Ca2Ag3AuSi2S8 (P2)

Ca2Ag3AuSi2S8 was built from SrAu2SiS4 (I222) by replacing Sr by Ca, then replacing 75% of the Au by Ag in an ordered pattern.

VASP relaxed the cell in r2SCAN, with PBE PAW potentials (Si, S, Ca_sv, Ag, Au), a 450 eV cutoff, Gaussian smearing of 0.02 eV. That geometry also served for the hybrid HSE06 (Quantum ESPRESSO).

Computing times, on virtual CPUs of a shared Intel Xeon server
Method | k-points | One run
r2SCAN (VASP) | 4×4×3 | not given
SCAN+rVV10 (VASP) | 4×4×3 | not given
r2SCAN0 (VASP) | 2×2×2 | not given
HSE06 (Quantum ESPRESSO) | 2×2×2 | 9.7 min on 16 CPUs
One run is the wall time to compute the 16-atom cell from scratch, at fixed geometry with those k-points, plus any analysis of its bands, orbitals and charges, which differs between methods.

The cell's proportions changed by 32% as it relaxed. A machine-learned potential finds that this structure, once disturbed, distorts and gains at least 32 meV per atom. The formation energy's elemental references include the S8 molecule. Optical values are for the mean permittivity over polarisations, from direct transitions, broadened by 0.1 eV or more, and lack excitons, local fields and phonons. They have a k-mesh of their own (6×6×4), which can leave them a few per cent off. For HSE06 they come from the transitions of r2SCAN, all moved by the difference between the direct gaps, which can jump by a few tenths of an eV where that gap changes its k-point or its bands. The onset of absorption is not the band gap. In tests on known crystals, it was typically 23% too low in PBEsol and 8% too low in r2SCAN, but 9% too high with the hybrid HSE06.

data_Ca2Ag3AuSi2S8
_symmetry_space_group_name_H-M 'P2'
_symmetry_Int_Tables_number 3
_cell_length_a 6.793
_cell_length_b 7.12
_cell_length_c 7.155
_cell_angle_alpha 90
_cell_angle_beta 94.35
_cell_angle_gamma 90
loop_
_atom_site_label
_atom_site_fract_x
_atom_site_fract_y
_atom_site_fract_z
Si1 0 0.503 0
Si2 0.5 0.994 0.5
S1 0.174 0.6737 0.1878
S2 0.3017 0.1688 0.3351
S3 0.6663 0.8217 0.3235
S4 0.8137 0.3254 0.1571
Ca1 0 0.999 0
Ca2 0.5 0.4979 0.5
Ag1 0.5 0.7422 0
Ag2 0 0.1859 0.5
Ag3 0 0.7695 0.5
Au1 0.5 0.3294 0

At 0 K, the machine-learned potential PET-OMAD-S finds it unstable, with imaginary vibration at the zone centre (down to 56i cm⁻¹).

Method | Band gap (eV) | Formation energy (eV/atom) | Volume per atom (Å³) | Onset of strong absorption (10 per μm), in eV
r2SCAN | 1.52 | −0.941 | 21.56 | 2.98
HSE06 | 2.03 | n/a | n/a | 3.45

In r2SCAN the gap is direct in this ordered cell; the valence edge is mainly S p and Ag d. r2SCAN0 typically makes a semiconductor's gap 0.7 eV too wide. The hybrid r2SCAN0 in the program VASP disagrees on the band gap, giving 2.99 eV.